Trigonal Sc2Ni17C3 from first principles

The starting structure is that of Lu2Fe17C3 (R-3m), with Fe replaced by Ni, and Lu replaced by Sc.

VASP relaxed the atoms and the lattice in PBE, with PBE PAW potentials (C, Sc_sv, Ni_pv), a 520 eV cutoff, Gaussian smearing of 0.1 eV and 4×4×4 k-points along the computed cell's own vectors. The spins are collinear and spin–orbit coupling is left out, so no moment has an orbital part. An atom's moment is the part within a sphere round it, so the atoms' moments needn't add up to the cell's.

Computing times, on virtual CPUs of a shared server
Method | k-points | Work | Runs | Total CPU time
PBE (VASP) | 4×4×4 | 1 cell of 22 atoms, relaxed | 3 | 95 min
A total includes any relaxation, mostly from another method's geometry, and further runs for band edges, spin states, other properties or references, whose cells and meshes can differ.

The PBE formation energy is against the pure elements, each relaxed by the same method, and has no fitted corrections. In a test on known compounds, such values lay typically 0.05 eV per atom from measured enthalpies, and over 0.18 in one case of ten. It doesn't show whether the crystal is stable against other compounds.

The crystal is trigonal (R-3m). Its 22-atom cell in extended XYZ format, in Å:
22
Lattice="4.1926 2.4206 4.1019 -4.1926 2.4206 4.1019 0 -4.8412 4.1019" pbc="T T T"
C 2.096 -1.21 4.102
C -2.096 -1.21 4.102
C 0 2.421 4.102
Sc 0 0 3.977
Sc 0 0 8.329
Ni 0 0 1.219
Ni 0 0 11.087
Ni 1.193 -2.776 4.102
Ni -3 0.355 4.102
Ni 1.808 2.421 4.102
Ni 3 0.355 4.102
Ni -1.193 -2.776 4.102
Ni -1.808 2.421 4.102
Ni 0 2.445 5.927
Ni 2.117 -1.222 5.927
Ni -2.117 -1.222 5.927
Ni 2.117 1.222 6.378
Ni -2.117 1.222 6.378
Ni 0 -2.445 6.378
Ni -2.096 1.21 2.051
Ni 2.096 1.21 2.051
Ni 0 -2.421 2.051

Spin moments in μB, in the same order of atoms:
PBE: 0.00 0.00 0.00 0.00 0.00 0.00 0.00 0.00 0.00 0.00 0.00 0.00 0.00 0.00 0.00 0.00 0.00 0.00 0.00 0.00 0.00 0.00

Property | Method and value
Net spin moment of the 22-atom cell | PBE gives 0.00 μB
Formation energy | PBE gives −0.087 eV/atom
Volume | PBE gives 11.35 Å³ per atom

In PBE the state given has no atom with a moment of 0.1 μB or more, and no gap or one of under 0.1 eV. Its spins started with sizes of 1.5 μB on Ni. The crystal was relaxed from a start with parallel spins. No antiparallel start was tried, and one might keep its moments. The relaxation kept the symmetry of the atoms and their starting spins. Any distortions of under 0.02 Å were then averaged out.